Relaxed structures: Re2CoSn3

In Re2CoSn3, a fraction x of the Co atoms was replaced by Ni. Every composition used one cell of 12 atoms with 2 of these sites, and the atoms and the lattice relaxed.

Re2CoSn3 (Cmmm), relaxed in optPBE-vdW (VASP):
{"group": "Cmmm", "cell": {"a": 5.327, "b": 9.875, "c": 4.528}, "sites": [["Co", "2a", 0, 0, 0], ["Re", "4e", 0.25, 0.25, 0], ["Sn", "2b", 0, 0.5, 0], ["Sn", "4j", 0, 0.1532, 0.5]]}

Re2CoSn3 (Cmmm), relaxed in HSE03 (our DFT code):
{"group": "Cmmm", "cell": {"a": 5.26, "b": 9.715, "c": 4.483}, "sites": [["Co", "2a", 0, 0, 0], ["Re", "4e", 0.25, 0.25, 0], ["Sn", "2b", 0, 0.5, 0], ["Sn", "4j", 0, 0.1539, 0.5]]}

Re2CoSn3 (Cmmm), relaxed in vdW-DF-C09 (SIESTA):
{"group": "Cmmm", "cell": {"a": 5.273, "b": 9.757, "c": 4.51}, "sites": [["Co", "2a", 0, 0, 0], ["Re", "4e", 0.25, 0.25, 0], ["Sn", "2b", 0, 0.5, 0], ["Sn", "4j", 0, 0.1532, 0.5]]}

Re4CoNiSn6 (Immm), relaxed in PBEsol (our DFT code):
{"group": "Immm", "cell": {"a": 5.271, "b": 8.948, "c": 9.678}, "sites": [["Co", "2d", 0, 0.5, 0], ["Ni", "2a", 0, 0, 0], ["Re", "8m", 0.2447, 0, 0.2478], ["Sn", "2b", 0, 0.5, 0.5], ["Sn", "2c", 0, 0, 0.5], ["Sn", "8l", 0, 0.2535, 0.1545]]}

Re4CoNiSn6 (Immm), relaxed in optPBE-vdW (VASP):
{"group": "Immm", "cell": {"a": 5.347, "b": 9.093, "c": 9.848}, "sites": [["Co", "2d", 0, 0.5, 0], ["Ni", "2a", 0, 0, 0], ["Re", "8m", 0.2422, 0, 0.2473], ["Sn", "2b", 0, 0.5, 0.5], ["Sn", "2c", 0, 0, 0.5], ["Sn", "8l", 0, 0.2547, 0.1548]]}

Re4CoNiSn6 (Immm), relaxed in HSE03 (our DFT code):
{"group": "Immm", "cell": {"a": 5.274, "b": 9.01, "c": 9.68}, "sites": [["Co", "2d", 0, 0.5, 0], ["Ni", "2a", 0, 0, 0], ["Re", "8m", 0.2466, 0, 0.2479], ["Sn", "2b", 0, 0.5, 0.5], ["Sn", "2c", 0, 0, 0.5], ["Sn", "8l", 0, 0.253, 0.1555]]}

Re4CoNiSn6 (Immm), relaxed in HSE06 (our DFT code):
{"group": "Immm", "cell": {"a": 5.268, "b": 9.002, "c": 9.673}, "sites": [["Co", "2d", 0, 0.5, 0], ["Ni", "2a", 0, 0, 0], ["Re", "8m", 0.2468, 0, 0.2477], ["Sn", "2b", 0, 0.5, 0.5], ["Sn", "2c", 0, 0, 0.5], ["Sn", "8l", 0, 0.2531, 0.1554]]}

Re4CoNiSn6 (Immm), relaxed in vdW-DF-C09 (SIESTA):
{"group": "Immm", "cell": {"a": 5.285, "b": 9.044, "c": 9.742}, "sites": [["Co", "2d", 0, 0.5, 0], ["Ni", "2a", 0, 0, 0], ["Re", "8m", 0.2443, 0, 0.2478], ["Sn", "2b", 0, 0.5, 0.5], ["Sn", "2c", 0, 0, 0.5], ["Sn", "8l", 0, 0.2535, 0.1542]]}

Re2NiSn3 (Cmmm), relaxed in r2SCAN (our DFT code):
{"group": "Cmmm", "cell": {"a": 5.306, "b": 9.653, "c": 4.531}, "sites": [["Ni", "2a", 0, 0, 0], ["Re", "4e", 0.25, 0.25, 0], ["Sn", "2b", 0, 0.5, 0], ["Sn", "4j", 0, 0.1565, 0.5]]}

Re2NiSn3 (Cmmm), relaxed in PBEsol (our DFT code):
{"group": "Cmmm", "cell": {"a": 5.281, "b": 9.62, "c": 4.508}, "sites": [["Ni", "2a", 0, 0, 0], ["Re", "4e", 0.25, 0.25, 0], ["Sn", "2b", 0, 0.5, 0], ["Sn", "4j", 0, 0.1563, 0.5]]}

Re2NiSn3 (Cmmm), relaxed in optPBE-vdW (VASP):
{"group": "Cmmm", "cell": {"a": 5.355, "b": 9.783, "c": 4.584}, "sites": [["Ni", "2a", 0, 0, 0], ["Re", "4e", 0.25, 0.25, 0], ["Sn", "2b", 0, 0.5, 0], ["Sn", "4j", 0, 0.1566, 0.5]]}

Re2NiSn3 (Cmmm), relaxed in HSE03 (our DFT code):
{"group": "Cmmm", "cell": {"a": 5.284, "b": 9.638, "c": 4.529}, "sites": [["Ni", "2a", 0, 0, 0], ["Re", "4e", 0.25, 0.25, 0], ["Sn", "2b", 0, 0.5, 0], ["Sn", "4j", 0, 0.1569, 0.5]]}

Re2NiSn3 (Cmmm), relaxed in HSE06 (our DFT code):
{"group": "Cmmm", "cell": {"a": 5.279, "b": 9.63, "c": 4.523}, "sites": [["Ni", "2a", 0, 0, 0], ["Re", "4e", 0.25, 0.25, 0], ["Sn", "2b", 0, 0.5, 0], ["Sn", "4j", 0, 0.1569, 0.5]]}

Re2NiSn3 (Cmmm), relaxed in vdW-DF-C09 (SIESTA):
{"group": "Cmmm", "cell": {"a": 5.295, "b": 9.692, "c": 4.549}, "sites": [["Ni", "2a", 0, 0, 0], ["Re", "4e", 0.25, 0.25, 0], ["Sn", "2b", 0, 0.5, 0], ["Sn", "4j", 0, 0.1558, 0.5]]}
